Crystal record: HfZr2SnO8 (I-4)

HfZr2SnO8 was derived from ZrO2 (P42/nmc) by replacing 50% of the Zr by Hf in an ordered pattern, then replacing 50% of the Hf by Sn in an ordered pattern.

The geometry is from PBEsol (GPAW, 800 eV cutoff) under symmetry constraints. Single-point runs followed with the hybrid HSE06@PBE (GPAW) and r2SCAN (VASP). Values from the machine-learned potential SevenNet-l3i5 follow a separate relaxation.

Computing times, on virtual CPUs of a shared server
Method | k-points | One run
PBEsol (GPAW) | 6×6×6 | 4.7 min on 8 CPUs
r2SCAN (VASP) | 6×6×6 | not given
HSE06@PBE (GPAW) | 3×3×3 | 5.5 min on 4 CPUs
SevenNet-l3i5 | n/a | 1.1 s on 1 CPU
One run is the wall time to compute the 12-atom cell from scratch, at fixed geometry with those k-points, plus any analysis of its bands, orbitals and charges, which differs between methods.

A machine-learned potential finds that this structure, once disturbed, distorts and gains at least 5 meV per atom.

The crystal is tetragonal (I-4). Its primitive cell in fractional coordinates:
a, b, c = 5.065, 5.065, 6.326 Å; α, β, γ = 113.6°, 113.6°, 90°
O 0.4356 0.8762 0.3077
O 0.8721 0.4315 0.3077
O 0.6593 0.132 0.8028
O 0.1435 0.6708 0.8028
O 0.1238 0.1279 0.6923
O 0.5685 0.5644 0.6923
O 0.868 0.8565 0.1972
O 0.3292 0.3407 0.1972
Sn 0 0 0
Zr 0.5 0.5 0
Zr 0.75 0.25 0.5
Hf 0.25 0.75 0.5

Hf has 8 O at 2.08 to 2.36 Å; Zr has 8 O at 2.05 to 2.42 Å; Sn has 8 O at 1.98 to 2.57 Å.

At 0 K, SevenNet-l3i5 finds it unstable against strain.

Property | Method and value
Band gap (eV) | PBEsol gives 3.74, HSE06@PBE gives 5.53, r2SCAN gives 4.39
Formation energy (eV/atom) | PBEsol gives −3.058, SevenNet-l3i5 gives −2.909
Volume per atom (Å³) | PBEsol gives 11.15, SevenNet-l3i5 gives 11.75

In PBEsol the gap is indirect; the valence edge is mainly O p.